Crystal record: HfSiCSn (P3m1)

HfSiCSn was derived from GeSiCSn (P3m1; itself made from SiC by substitution) by replacing Ge by Hf.

How was it computed?
We optimised the atoms and lattice with plane-wave PBE in our DFT code, keeping the symmetry. We then ran LDA (GPAW) on the result. For comparison we relaxed it with the machine-learned potential PET-MAD-S 1.6 and r2SCAN (our DFT code).

Computing times, on virtual CPUs of a shared Intel Xeon (Granite Rapids) server
Method | k-points | One run
PBE (our DFT code) | 12×12×3 | 2.4 min on 1 CPU
LDA (GPAW) | 12×12×3 | not given
r2SCAN (our DFT code) | 12×12×3 | 95 s on 1 CPU
PET-MAD-S 1.6 | n/a | under 1 s on 1 CPU
One run is the wall time to compute the 8-atom cell from scratch, at fixed geometry with those k-points, plus any analysis of its bands, orbitals and charges, which differs between methods.

The cell's proportions changed by 42% as it relaxed. A machine-learned potential finds that this structure, once disturbed, distorts and gains at least 305 meV per atom. The density of states is a broadened average over interpolated bands, and can be 20% or more from the value at the Fermi level itself. The formation energy's elemental references include diamond-cubic C.

What does the calculation predict?
Property | Method and value
Formation energy (eV/atom) | PBE gives 0.593, PET-MAD-S 1.6 gives 0.625, r2SCAN gives 0.597
Volume per atom (Å³) | PBE gives 19.09, PET-MAD-S 1.6 gives 18.88, r2SCAN gives 18.85
Density of states at E_F (states/eV per atom) | PBE gives 0.67, r2SCAN gives 0.56, LDA gives 0.58

It has no band gap in PBE.

What is known of its stability?
At 0 K, PET-MAD-S 1.6 finds it unstable, with imaginary vibration at the zone centre (down to 89i cm⁻¹). In PBE it is unstable against its elements.

Where are the atoms?
The crystal is trigonal (P3m1). Its primitive cell in POSCAR format:
HfSiCSn
1.0
3.353 0 0
-1.6765 2.9038 0
0 0 15.6881
C Si Hf Sn
2 2 2 2
Direct
0 0 0.7971
0.3333 0.6667 0.9914
0.6667 0.3333 0.407
0.3333 0.6667 0.1072
0.6667 0.3333 0.2365
0.3333 0.6667 0.5433
0 0 0.9336
0.3333 0.6667 0.7358